Relaxed structures: CoGaGe

The amount of As in CoGaGe was varied, by putting it in place of one Ge atom in cells of 24 and 12 atoms. In each cell the atoms and the lattice relaxed.

CoGaGe (Pnma), relaxed in HSE06 (our DFT code):
{"group": "Pnma", "cell": {"a": 7.721, "b": 3.962, "c": 5.584}, "sites": [["Co", "4c", 0.1169, 0.25, 0.0072], ["Ga", "4c", 0.1189, 0.75, 0.2801], ["Ge", "4c", 0.141, 0.75, 0.7625]]}

CoGaGe (Pnma), relaxed in LDA (SIESTA):
{"group": "Pnma", "cell": {"a": 7.722, "b": 3.941, "c": 5.539}, "sites": [["Co", "4c", 0.1135, 0.25, 0.0041], ["Ga", "4c", 0.1204, 0.75, 0.2802], ["Ge", "4c", 0.139, 0.75, 0.7541]]}

As substituting for Ge in CoGaGe (Pnma), 12.5% As, relaxed in r2SCAN (our DFT code):
24
Lattice="0.0021 3.9939 5.5563 0.0021 -3.9939 5.5563 7.8043 0 0.003" pbc="T T T"
Ga 0.934 -1.017 1.56
Co 3.027 -0.972 2.763
Co 4.814 0.998 2.799
Ga 6.84 0.998 4.044
Ge 4.983 -1.003 4.147
Ge 1.079 -1.001 4.185
Ge 1.079 2.998 4.185
Ga 2.931 -2.995 4.304
Ga 2.947 0.998 4.329
Co 6.909 -1.002 5.547
Co 6.909 2.999 5.547
Co 0.859 -2.995 5.581
Co 0.885 0.998 5.561
Ga 4.885 -0.968 6.808
Ga 4.885 2.965 6.808
As 2.865 -2.995 6.913
Ge 6.715 -2.995 6.927
Ge 6.74 0.998 6.938
Ge 2.829 0.998 6.953
Ga 0.936 -0.98 7.116
Co 3.029 -1.025 8.319
Co 4.789 0.998 8.331
Ga 6.852 0.998 9.576
Ge 4.985 -0.994 9.703

As substituting for Ge in CoGaGe (Pnma), 12.5% As, relaxed in PBEsol (our DFT code):
24
Lattice="-0.0001 3.9919 5.5516 -0.0001 -3.9919 5.5516 7.7734 0 -0.0001" pbc="T T T"
Ga 0.916 -1.011 1.571
Co 3.009 -0.976 2.774
Co 4.786 0.998 2.783
Ga 6.831 0.998 4.015
Ge 4.972 -1.003 4.128
Ge 1.088 -1.001 4.2
Ge 1.088 2.997 4.2
Ga 2.941 -2.994 4.315
Ga 2.947 0.998 4.337
Co 6.883 -1.003 5.531
Co 6.883 2.999 5.531
Co 0.861 -2.994 5.581
Co 0.88 0.998 5.567
Ga 4.842 -0.972 6.78
Ga 4.842 2.968 6.78
As 2.839 -2.994 6.928
Ge 6.678 -2.994 6.907
Ge 6.694 0.998 6.908
Ge 2.799 0.998 6.967
Ga 0.916 -0.985 7.123
Co 3.009 -1.02 8.325
Co 4.768 0.998 8.307
Ga 6.835 0.998 9.551
Ge 4.972 -0.993 9.68

As substituting for Ge in CoGaGe (Pnma), 12.5% As, relaxed in HSE06 (our DFT code):
24
Lattice="-0.0064 4.0028 5.5498 -0.0064 -4.0028 5.5498 7.7336 0 -0.0089" pbc="T T T"
Ga 0.897 -1.033 1.571
Co 2.974 -1.004 2.781
Co 4.781 1.001 2.823
Ge 4.963 -1.047 4.068
Ga 6.74 1.001 4.087
Ge 1.08 -1.045 4.238
Ga 2.878 1.001 4.244
Ge 1.08 3.047 4.238
Ga 2.951 -3.002 4.342
Co 6.814 -1.034 5.509
Co 0.905 1.001 5.493
Co 6.814 3.035 5.509
Co 0.868 -3.002 5.709
Ge 6.579 -3.002 6.849
Ga 4.816 -0.974 6.787
Ga 4.816 2.975 6.787
As 2.865 -3.002 6.924
Ge 6.712 1.001 6.913
Ge 2.721 1.001 6.997
Ga 0.891 -0.968 7.121
Co 4.722 1.001 8.208
Co 2.968 -0.997 8.33
Ga 6.851 1.001 9.494
Ge 4.956 -0.954 9.617

As substituting for Ge in CoGaGe (Pnma), 12.5% As, relaxed in LDA (SIESTA):
24
Lattice="0.0006 3.9589 5.5307 0.0006 -3.9589 5.5307 7.7442 0 0.0008" pbc="T T T"
Ga 0.917 -1.002 1.56
Co 3.002 -0.97 2.761
Co 4.764 0.99 2.776
Ga 6.803 0.99 4.003
Ge 4.943 -0.993 4.131
Ge 1.074 -0.99 4.169
Ge 1.074 2.969 4.169
Ga 2.918 -2.969 4.283
Ga 2.934 0.99 4.318
Co 0.852 -2.969 5.547
Co 6.861 -0.992 5.515
Co 0.875 0.99 5.543
Co 6.861 2.972 5.515
Ga 4.833 -0.962 6.764
Ga 4.833 2.942 6.764
As 2.838 -2.969 6.883
Ge 6.666 -2.969 6.899
Ge 2.8 0.99 6.925
Ge 6.682 0.99 6.901
Ga 0.917 -0.978 7.091
Co 3.002 -1.009 8.292
Co 4.748 0.99 8.283
Ga 6.803 0.99 9.521
Ge 4.943 -0.987 9.662

As substituting for Ge in CoGaGe (Pnma), 25% As, relaxed in r2SCAN (our DFT code):
12
Lattice="0 3.9915 0 0.0057 0 5.5545 7.8316 0 0.008" pbc="T T T"
Co 0.857 0.998 0.013
As 2.874 0.998 1.346
Ga 4.922 2.994 1.264
Ge 6.751 0.998 1.386
Ga 0.913 2.994 1.579
Co 3.044 2.994 2.74
Co 4.823 0.998 2.804
Ga 6.867 0.998 4.039
Ge 1.089 2.994 4.186
Ge 4.997 2.994 4.155
Ga 2.95 0.998 4.318
Co 6.935 2.994 5.545

As substituting for Ge in CoGaGe (Pnma), 25% As, relaxed in PBEsol (our DFT code):
12
Lattice="0 3.9897 0 -0.0008 0 5.5532 7.7908 0 -0.0011" pbc="T T T"
Co 0.862 0.997 0.023
Ga 4.87 2.992 1.235
As 2.844 0.997 1.367
Ge 6.703 0.997 1.361
Ga 0.895 2.992 1.59
Co 4.788 0.997 2.777
Co 3.019 2.992 2.756
Ga 6.844 0.997 4.012
Ge 4.976 2.992 4.133
Ge 1.093 2.992 4.205
Ga 2.949 0.997 4.327
Co 6.895 2.992 5.528

As substituting for Ge in CoGaGe (Pnma), 25% As, relaxed in HSE06 (our DFT code):
12
Lattice="0 3.9772 0 0.0052 0 5.5449 7.7818 0 0.0074" pbc="T T T"
Co 0.86 0.994 0.024
Ga 4.859 2.983 1.244
Ge 6.688 0.994 1.347
As 2.847 0.994 1.366
Ga 0.882 2.983 1.598
Co 3.018 2.983 2.727
Co 4.814 0.994 2.8
Ga 6.849 0.994 4.028
Ge 4.988 2.983 4.102
Ge 1.09 2.983 4.207
Ga 2.958 0.994 4.331
Co 6.871 2.983 5.539

As substituting for Ge in CoGaGe (Pnma), 25% As, relaxed in LDA (SIESTA):
12
Lattice="0 3.9607 0 0.0019 0 5.5306 7.7644 0 0.0027" pbc="T T T"
Co 0.852 0.99 0.015
Ga 4.869 2.971 1.247
As 2.845 0.99 1.344
Ge 6.694 0.99 1.376
Ga 0.896 2.971 1.578
Co 3.018 2.971 2.745
Co 4.773 0.99 2.776
Ga 6.816 0.99 4.004
Ge 4.95 2.971 4.138
Ge 1.08 2.971 4.17
Ga 2.929 0.99 4.295
Co 6.876 2.971 5.511
